Computed properties of W3Mo2C2O3 (P3m1)

W3Mo2C2O3 was built from W3Mo2C2N3 (P3m1; itself made from WN by substitution) by replacing N by O.

Method
r2SCAN: meta-GGA DFT (VASP), gave the structure
PBEsol: plane-wave DFT (VASP), relaxed for itself
PET-OMAD-S: machine-learned potential, relaxed for itself

Computing times, on virtual CPUs of a shared Intel Xeon server
Method | k-points | One run
r2SCAN (VASP) | 12×12×2 | not given
r2SCAN (GPAW) | 12×12×2 | 4.1 min on 8 CPUs
PBEsol (VASP) | 12×12×2 | not given
MS2 (VASP) | 12×12×2 | not given
PET-OMAD-S | n/a | under 1 s on 1 CPU
One run is the wall time to compute the 10-atom cell from scratch, at fixed geometry with those k-points, plus any analysis of its bands, orbitals and charges, which differs between methods.

An atom moved by 1.2 Å as the cell relaxed, so its bonds may not be those that it was built with. The cell's proportions changed by 27% as it relaxed. A machine-learned potential finds that this structure, once disturbed, distorts and gains at least 61 meV per atom. The formation energy's elemental references include diamond-cubic C. The density of states is a broadened average over interpolated bands, and can be 20% or more from the value at the Fermi level itself.

Structure
The crystal is trigonal (P3m1). Its primitive cell in fractional coordinates:
a, b, c = 2.841, 2.841, 17.98 Å; α, β, γ = 90°, 90°, 120°
C 0 0 0.0139
C 0 0 0.3847
O 0 0 0.8038
O 0 0 0.5324
O 0 0 0.2355
Mo 0.3333 0.6667 0.9385
Mo 0.3333 0.6667 0.0896
W 0.3333 0.6667 0.7314
W 0.3333 0.6667 0.4636
W 0.3333 0.6667 0.3066

Properties
Property | Method and value
Formation energy (eV/atom) | r2SCAN gives −0.582, PBEsol gives −0.573
Volume per atom (Å³) | r2SCAN gives 12.57, PBEsol gives 12.26, PET-OMAD-S gives 11.88
Density of states at E_F (states/eV per atom) | r2SCAN gives 0.37, PBEsol gives 0.39

It has no band gap in r2SCAN, and the states at the Fermi level are mainly Mo d and W d.

Stability
At 0 K, PET-OMAD-S finds it unstable, with imaginary vibration at the zone centre (down to 63i cm⁻¹).